Computed properties of Ca3CdO2S2 (Pmm2)

Ca3CdO2S2 was modelled from Mg2OS (Pmmn) by replacing Mg by Ca, then replacing 25% of the Ca by Cd in an ordered pattern.

Structure relaxed by HSE06 in the program VASP. Also run on that structure: r2SCAN+D4 (VASP) and MVS (VASP). Relaxed separately: r2SCAN (VASP).

Computing times, on virtual CPUs of a shared Intel Xeon server
Method | k-points | One run
HSE06 (VASP) | 4×4×2 | 13 min on 16 CPUs
r2SCAN (VASP) | 10×8×4 | 2 min on 6 CPUs
r2SCAN+D4 (VASP) | 10×8×4 | 9.7 min on 2 CPUs
MVS (VASP) | 10×8×4 | 3.4 min on 4 CPUs
One run is the wall time to compute the 8-atom cell from scratch, at fixed geometry with those k-points, plus any analysis of its bands, orbitals and charges, which differs between methods. Semilocal runs correct the energies, forces and stresses of HSE06 (VASP) for a coarse k-mesh, and a single run's time leaves them out.

The formation energy's elemental references include the S8 molecule. MVS is the meta-GGA “made very simple”, a forerunner of SCAN. The HSE06 k-mesh is coarse, which can put its gap about 0.05 eV off.

data_Ca3CdO2S2
_symmetry_space_group_name_H-M 'Pmm2'
_symmetry_Int_Tables_number 25
_cell_length_a 3.852
_cell_length_b 4.579
_cell_length_c 8.503
_cell_angle_alpha 90
_cell_angle_beta 90
_cell_angle_gamma 90
loop_
_atom_site_label
_atom_site_fract_x
_atom_site_fract_y
_atom_site_fract_z
O1 0 0 0.4127
O2 0.5 0.5 0.5866
Cd1 0 0 0.1488
Ca1 0.5 0.5 0.8504
Ca2 0 0.5 0.4236
Ca3 0.5 0 0.5613
S1 0 0 0.8453
S2 0.5 0.5 0.1715

Band gap (eV): HSE06 gives 2.53, r2SCAN gives 1.96, r2SCAN+D4 gives 1.99, MVS gives 2.53
Formation energy (eV/atom): HSE06 gives −2.157, r2SCAN gives −2.322
Volume per atom (Å³): HSE06 gives 18.75, r2SCAN gives 18.73
Harmonic-mean electron mass (m_e): r2SCAN gives 0.311, MVS gives 0.337

In HSE06 the gap is indirect; the valence edge is mainly S p.

At 0 K, PBEsol in the program VASP finds it unstable, with imaginary vibration at the zone centre (down to 54i cm⁻¹).